Relaxed structures: Mo3ReTe8

In Mo3ReTe8, every Te atom was replaced by S or Se. Each began in the structure of Mo3ReTe8, and the atoms and the lattice relaxed within its symmetry.

Mo3ReTe8 (Pmm2), relaxed in optB88-vdW (CP2K):
{"group": "Pmm2", "cell": {"a": 3.598, "b": 14.44, "c": 6.272}, "sites": [["Mo", "1a", 0, 0, 0.6644], ["Mo", "1c", 0.5, 0, 0.1663], ["Mo", "1d", 0.5, 0.5, 0.8003], ["Re", "1b", 0, 0.5, 0.3679], ["Te", "2g", 0, 0.1263, 0.3322], ["Te", "2g", 0, 0.3663, 0.6687], ["Te", "2h", 0.5, 0.1255, 0.833], ["Te", "2h", 0.5, 0.3838, 0.1665]]}

Mo3ReS8 (Pmm2), relaxed in rVV10 (our DFT code):
{"group": "Pmm2", "cell": {"a": 3.206, "b": 12.389, "c": 5.58}, "sites": [["Mo", "1a", 0, 0, 0.6667], ["Mo", "1c", 0.5, 0, 0.167], ["Mo", "1d", 0.5, 0.5, 0.8143], ["Re", "1b", 0, 0.5, 0.3519], ["S", "2g", 0, 0.1275, 0.3337], ["S", "2g", 0, 0.3684, 0.6662], ["S", "2h", 0.5, 0.1273, 0.834], ["S", "2h", 0.5, 0.3777, 0.1661]]}

Mo3ReS8 (Pmm2), relaxed in optB88-vdW (CP2K):
{"group": "Pmm2", "cell": {"a": 3.187, "b": 12.337, "c": 5.542}, "sites": [["Mo", "1a", 0, 0, 0.6656], ["Mo", "1c", 0.5, 0, 0.166], ["Mo", "1d", 0.5, 0.5, 0.8162], ["Re", "1b", 0, 0.5, 0.352], ["S", "2g", 0, 0.1275, 0.3326], ["S", "2g", 0, 0.3687, 0.6667], ["S", "2h", 0.5, 0.1274, 0.8329], ["S", "2h", 0.5, 0.3776, 0.168]]}

Mo3ReSe8 (Pmm2), relaxed in rVV10 (our DFT code):
{"group": "Pmm2", "cell": {"a": 3.335, "b": 13.136, "c": 5.821}, "sites": [["Mo", "1a", 0, 0, 0.6656], ["Mo", "1c", 0.5, 0, 0.1665], ["Mo", "1d", 0.5, 0.5, 0.8082], ["Re", "1b", 0, 0.5, 0.3598], ["Se", "2g", 0, 0.1289, 0.333], ["Se", "2g", 0, 0.3647, 0.6677], ["Se", "2h", 0.5, 0.1285, 0.8335], ["Se", "2h", 0.5, 0.378, 0.1657]]}

Mo3ReSe8 (Pmm2), relaxed in optB88-vdW (CP2K):
{"group": "Pmm2", "cell": {"a": 3.33, "b": 13.237, "c": 5.804}, "sites": [["Mo", "1a", 0, 0, 0.6652], ["Mo", "1c", 0.5, 0, 0.166], ["Mo", "1d", 0.5, 0.5, 0.8101], ["Re", "1b", 0, 0.5, 0.3586], ["Se", "2g", 0, 0.1272, 0.3325], ["Se", "2g", 0, 0.367, 0.6678], ["Se", "2h", 0.5, 0.1269, 0.8329], ["Se", "2h", 0.5, 0.3794, 0.1669]]}
